Relaxed structures: LuScTa2O8

Biaxial strain was applied to LuScTa2O8 in the (001) plane. Positive strain is tensile. Indices refer to the conventional cell of the ordered crystal (C2). The atoms and the rest of the lattice relaxed, so that the only stress is the imposed one.

LuScTa2O8 (C2), -1% biaxial strain in the (001) plane, relaxed in PBE:
{"group": "C2", "cell": {"a": 6.804, "b": 10.738, "c": 5.018, "beta": 130.57}, "sites": [["Lu", "2b", 0, 0.6316, 0.5], ["O", "4c", 0.1574, 0.2142, 0.4036], ["O", "4c", 0.1702, 0.79, 0.9158], ["O", "4c", 0.248, 0.0311, 0.973], ["O", "4c", 0.2483, 0.9664, 0.4791], ["Sc", "2a", 0, 0.3651, 0], ["Ta", "2a", 0, 0.8985, 0], ["Ta", "2b", 0, 0.1012, 0.5]]}

LuScTa2O8 (C2), -2% biaxial strain in the (001) plane, relaxed in PBE:
{"group": "C2", "cell": {"a": 6.735, "b": 10.629, "c": 5.026, "beta": 130.02}, "sites": [["Lu", "2b", 0, 0.6318, 0.5], ["O", "4c", 0.1545, 0.2157, 0.3999], ["O", "4c", 0.1681, 0.7884, 0.9136], ["O", "4c", 0.2476, 0.967, 0.4775], ["O", "4c", 0.2494, 0.0307, 0.9727], ["Sc", "2a", 0, 0.365, 0], ["Ta", "2a", 0, 0.8998, 0], ["Ta", "2b", 0, 0.0999, 0.5]]}

LuScTa2O8 (C2), -3% biaxial strain in the (001) plane, relaxed in PBE:
{"group": "C2", "cell": {"a": 6.666, "b": 10.521, "c": 5.037, "beta": 129.46}, "sites": [["Lu", "2b", 0, 0.6321, 0.5], ["O", "4c", 0.1514, 0.217, 0.3959], ["O", "4c", 0.1657, 0.7869, 0.9112], ["O", "4c", 0.2471, 0.9673, 0.4759], ["O", "4c", 0.2493, 0.5304, 0.0278], ["Sc", "2a", 0, 0.3648, 0], ["Ta", "2a", 0, 0.9011, 0], ["Ta", "2b", 0, 0.0986, 0.5]]}

LuScTa2O8 (C2), -3% biaxial strain in the (001) plane, other dimensions held, relaxed in PBE:
{"group": "C2", "cell": {"a": 6.667, "b": 10.521, "c": 4.948, "beta": 130.24}, "sites": [["Lu", "2b", 0, 0.6314, 0.5], ["O", "4c", 0.1589, 0.2183, 0.4051], ["O", "4c", 0.1724, 0.7859, 0.9185], ["O", "4c", 0.2488, 0.9674, 0.4811], ["O", "4c", 0.2498, 0.0297, 0.9751], ["Sc", "2a", 0, 0.3664, 0], ["Ta", "2a", 0, 0.8979, 0], ["Ta", "2b", 0, 0.1017, 0.5]]}
